Relaxed structures: CaGa2PbO6

In CaGa2PbO6 at 3 GPa, every Ca atom was replaced by Mg, Mn, Sr or Cd. Each began in the structure of CaGa2PbO6, and the atoms and the lattice relaxed at 3 GPa within its symmetry.

MgGa2PbO6 (R-3), at 3 GPa, relaxed in r2SCAN (VASP):
{"group": "R-3", "cell": {"a": 5.25, "c": 14.457}, "sites": [["Ga", "6c", 0, 0, 0.1916], ["Mg", "3a", 0, 0, 0], ["O", "18f", 0.0136, 0.7044, 0.9074], ["Pb", "3b", 0, 0, 0.5]]}

MgGa2PbO6 (R-3), at 3 GPa, relaxed in PBEsol (VASP):
{"group": "R-3", "cell": {"a": 5.248, "c": 14.508}, "sites": [["Ga", "6c", 0, 0, 0.1919], ["Mg", "3a", 0, 0, 0], ["O", "18f", 0.0137, 0.7042, 0.9075], ["Pb", "3b", 0, 0, 0.5]]}

MnGa2PbO6 (R-3), at 3 GPa, spin-polarized, relaxed in r2SCAN (VASP):
{"group": "R-3", "cell": {"a": 5.388, "c": 13.877}, "sites": [["Ga", "6c", 0, 0, 0.1995], ["Mn", "3a", 0, 0, 0], ["O", "18f", 0.0337, 0.6138, 0.5818], ["Pb", "3b", 0, 0, 0.5]]}

MnGa2PbO6 (R-3), at 3 GPa, spin-polarized, relaxed in PBEsol (VASP):
{"group": "R-3", "cell": {"a": 5.375, "c": 13.824}, "sites": [["Ga", "6c", 0, 0, 0.2], ["Mn", "3a", 0, 0, 0], ["O", "18f", 0.0345, 0.6171, 0.582], ["Pb", "3b", 0, 0, 0.5]]}

SrGa2PbO6 (R-3), at 3 GPa, relaxed in r2SCAN (VASP):
{"group": "R-3", "cell": {"a": 5.292, "c": 17.606}, "sites": [["Ga", "6c", 0, 0, 0.1784], ["O", "18f", 0.009, 0.6482, 0.5608], ["Pb", "3b", 0, 0, 0.5], ["Sr", "3a", 0, 0, 0]]}

SrGa2PbO6 (R-3), at 3 GPa, relaxed in PBEsol (VASP):
{"group": "R-3", "cell": {"a": 5.288, "c": 17.501}, "sites": [["Ga", "6c", 0, 0, 0.1788], ["O", "18f", 0.0093, 0.3611, 0.5615], ["Pb", "3b", 0, 0, 0.5], ["Sr", "3a", 0, 0, 0]]}

CdGa2PbO6 (R-3), at 3 GPa, relaxed in r2SCAN (VASP):
{"group": "R-3", "cell": {"a": 5.294, "c": 16.053}, "sites": [["Cd", "3a", 0, 0, 0], ["Ga", "6c", 0, 0, 0.1837], ["O", "18f", 0.0154, 0.6506, 0.5661], ["Pb", "3b", 0, 0, 0.5]]}

CdGa2PbO6 (R-3), at 3 GPa, relaxed in PBEsol (VASP):
{"group": "R-3", "cell": {"a": 5.291, "c": 16.015}, "sites": [["Cd", "3a", 0, 0, 0], ["Ga", "6c", 0, 0, 0.184], ["O", "18f", 0.0159, 0.6986, 0.9], ["Pb", "3b", 0, 0, 0.5]]}
